Relaxed structures: BaAs3

Biaxial strain was applied to BaAs3 in the (001) plane. Positive strain is tensile. The atoms and the rest of the lattice relaxed, so that the only stress is the imposed one.

BaAs3 (C2/m), relaxed in vdW-DF3-opt2 (Quantum ESPRESSO):
{"group": "C2/m", "cell": {"a": 10.204, "b": 7.786, "c": 6.041, "beta": 113.45}, "sites": [["As", "4i", 0.0006, 0.5, 0.7909], ["As", "8j", 0.1385, 0.2309, 0.8135], ["Ba", "4i", 0.1647, 0, 0.3345]]}

BaAs3 (C2/m), relaxed in HSE06 (our DFT code):
{"group": "C2/m", "cell": {"a": 10.211, "b": 7.827, "c": 6.073, "beta": 113.45}, "sites": [["As", "4i", 0.0063, 0.5, 0.8], ["As", "8j", 0.1389, 0.2364, 0.8181], ["Ba", "4i", 0.1637, 0, 0.3351]]}

BaAs3 (C2/m), -0.8% biaxial strain in the (001) plane, relaxed in r2SCAN (our DFT code):
{"group": "C2/m", "cell": {"a": 10.14, "b": 7.776, "c": 6.131, "beta": 113.1}, "sites": [["As", "4i", 0.0051, 0.5, 0.7999], ["As", "8j", 0.1398, 0.2351, 0.8194], ["Ba", "4i", 0.1634, 0, 0.3376]]}

BaAs3 (C2/m), -0.8% biaxial strain in the (001) plane, relaxed in PBEsol (our DFT code):
{"group": "C2/m", "cell": {"a": 10.026, "b": 7.639, "c": 5.992, "beta": 113.3}, "sites": [["As", "4i", 0.0005, 0.5, 0.7914], ["As", "8j", 0.1388, 0.2297, 0.8153], ["Ba", "4i", 0.1645, 0, 0.3352]]}

BaAs3 (C2/m), -0.8% biaxial strain in the (001) plane, relaxed in HSE06 (our DFT code):
{"group": "C2/m", "cell": {"a": 10.133, "b": 7.764, "c": 6.103, "beta": 113.21}, "sites": [["As", "4i", 0.0053, 0.5, 0.8003], ["As", "8j", 0.1393, 0.235, 0.819], ["Ba", "4i", 0.1635, 0, 0.3356]]}

BaAs3 (C2/m), +0.8% biaxial strain in the (001) plane, relaxed in r2SCAN (our DFT code):
{"group": "C2/m", "cell": {"a": 10.304, "b": 7.902, "c": 6.072, "beta": 113.56}, "sites": [["As", "4i", 0.0071, 0.5, 0.7993], ["As", "8j", 0.139, 0.2377, 0.8178], ["Ba", "4i", 0.1638, 0, 0.3364]]}

BaAs3 (C2/m), +0.8% biaxial strain in the (001) plane, relaxed in PBEsol (our DFT code):
{"group": "C2/m", "cell": {"a": 10.188, "b": 7.762, "c": 5.932, "beta": 113.9}, "sites": [["As", "4i", 0.0024, 0.5, 0.7903], ["As", "8j", 0.1377, 0.2328, 0.8131], ["Ba", "4i", 0.1648, 0, 0.3339]]}

BaAs3 (C2/m), +0.8% biaxial strain in the (001) plane, relaxed in HSE06 (our DFT code):
{"group": "C2/m", "cell": {"a": 10.296, "b": 7.889, "c": 6.043, "beta": 113.68}, "sites": [["As", "4i", 0.0073, 0.5, 0.7996], ["As", "8j", 0.1385, 0.2377, 0.8174], ["Ba", "4i", 0.164, 0, 0.3346]]}

BaAs3 (C2/m), +1.6% biaxial strain in the (001) plane, relaxed in r2SCAN (our DFT code):
{"group": "C2/m", "cell": {"a": 10.386, "b": 7.964, "c": 6.043, "beta": 113.77}, "sites": [["As", "4i", 0.0082, 0.5, 0.799], ["As", "8j", 0.1387, 0.2389, 0.8172], ["Ba", "4i", 0.1642, 0, 0.3362]]}

BaAs3 (C2/m), +1.6% biaxial strain in the (001) plane, relaxed in PBEsol (our DFT code):
{"group": "C2/m", "cell": {"a": 10.269, "b": 7.824, "c": 5.902, "beta": 114.18}, "sites": [["As", "4i", 0.0035, 0.5, 0.7898], ["As", "8j", 0.1372, 0.2342, 0.8122], ["Ba", "4i", 0.1651, 0, 0.3337]]}

BaAs3 (C2/m), +1.6% biaxial strain in the (001) plane, relaxed in vdW-DF3-opt2 (Quantum ESPRESSO):
{"group": "C2/m", "cell": {"a": 10.367, "b": 7.912, "c": 5.984, "beta": 113.98}, "sites": [["As", "4i", 0.0026, 0.5, 0.7901], ["As", "8j", 0.1376, 0.2336, 0.8118], ["Ba", "4i", 0.1651, 0, 0.3338]]}

BaAs3 (C2/m), +1.6% biaxial strain in the (001) plane, relaxed in HSE06 (our DFT code):
{"group": "C2/m", "cell": {"a": 10.378, "b": 7.952, "c": 6.015, "beta": 113.89}, "sites": [["As", "4i", 0.0084, 0.5, 0.7993], ["As", "8j", 0.1382, 0.2389, 0.8167], ["Ba", "4i", 0.1644, 0, 0.3345]]}

BaAs3 (C2/m), +1.6% biaxial strain in the (001) plane, other dimensions held, relaxed in r2SCAN (our DFT code):
{"group": "C2/m", "cell": {"a": 10.386, "b": 7.964, "c": 6.116, "beta": 113.67}, "sites": [["As", "4i", 0.0083, 0.5, 0.801], ["As", "8j", 0.1391, 0.239, 0.8187], ["Ba", "4i", 0.1642, 0, 0.3358]]}

BaAs3 (C2/m), +1.6% biaxial strain in the (001) plane, other dimensions held, relaxed in PBEsol (our DFT code):
{"group": "C2/m", "cell": {"a": 10.269, "b": 7.824, "c": 5.978, "beta": 113.95}, "sites": [["As", "4i", 0.0038, 0.5, 0.7922], ["As", "8j", 0.1378, 0.2342, 0.8141], ["Ba", "4i", 0.1651, 0, 0.3339]]}

BaAs3 (C2/m), +1.6% biaxial strain in the (001) plane, other dimensions held, relaxed in HSE06 (our DFT code):
{"group": "C2/m", "cell": {"a": 10.378, "b": 7.952, "c": 6.089, "beta": 113.8}, "sites": [["As", "4i", 0.0086, 0.5, 0.8015], ["As", "8j", 0.1386, 0.239, 0.8183], ["Ba", "4i", 0.1644, 0, 0.334]]}
